Crystal record: Hf6Ta2Si2GeC (C2)

This crystal was built from Hf3TaSi2 (Fmm2) by replacing 50% of the Si by Ge in an ordered pattern, then rearranging the Si and Ge atoms into a pattern of space group Aem2, then replacing 50% of the Ge by C in an ordered pattern.

How was it computed?
r2SCAN: meta-GGA DFT (our DFT code), gave the structure
HSE06: hybrid DFT (our DFT code), relaxed for itself
PET-MAD-S 1.6: machine-learned potential, relaxed for itself

Computing times, on virtual CPUs of a shared AMD EPYC server
Method | k-points | One run
r2SCAN (our DFT code) | 7×7×4 | 3.6 min on 2 CPUs
MS2 (GPAW) | 7×7×4 | not given
MS-PBEl (VASP) | 7×7×4 | not given
HSE06 (our DFT code) | 7×7×4 | 2.6 min on 12 CPUs
HISS (our DFT code) | 7×7×4 | 2.5 min on 12 CPUs
PET-MAD-S 1.6 | n/a | under 1 s on 1 CPU
One run is the wall time to compute the 12-atom cell from scratch, at fixed geometry with those k-points, plus any analysis of its bands, orbitals and charges, which differs between methods.

The formation energy's elemental references include diamond-cubic C. HSE06 tends to make a metal's bands too wide and its moments too large, so a GGA is often nearer to measurement. The density of states is a broadened average over interpolated bands, and can be 20% or more from the value at the Fermi level itself.

Where are the atoms?
Monoclinic, C2 (No. 5), with a = 5.121 Å, b = 9.022 Å, c = 8.856 Å, β = 90.3°
Si 2a (0, 0.154, 0), 2a (0, 0.654, 0)
C 2b (0, 0.655, 1/2)
Ge 2b (0, 0.156, 1/2)
Hf 4c (0.263, 0.247, 0.257), 4c (0.251, 0.905, 0.094), 4c (0.248, 0.409, 0.585)
Ta 4c (0.244, 0.564, 0.255)

What does the calculation predict?
Property | r2SCAN | HSE06 | PET-MAD-S 1.6
Formation energy (eV/atom) | −0.518 | −0.527 | −0.516
Volume per atom (Å³) | 17.05 | 17.12 | 17.02
Bulk modulus (GPa) | 170 | n/a | n/a
Density of states within 0.4 eV of E_F (states/eV per atom) | 0.38 | 0.31 | n/a

It has no band gap in r2SCAN, and the states at the Fermi level are mainly Hf d and Ta d. It has none in HSE06 or HISS either.

What is known of its stability?
At 0 K, PBEsol in our DFT code finds no imaginary vibration at the zone centre, though PET-MAD-S 1.6 finds it unstable, with imaginary vibration at the zone centre (down to 114i cm⁻¹). Its r2SCAN energy of mixing from Hf3TaSiGe and Hf3TaSiC in the Aem2 structure is +54 meV/atom.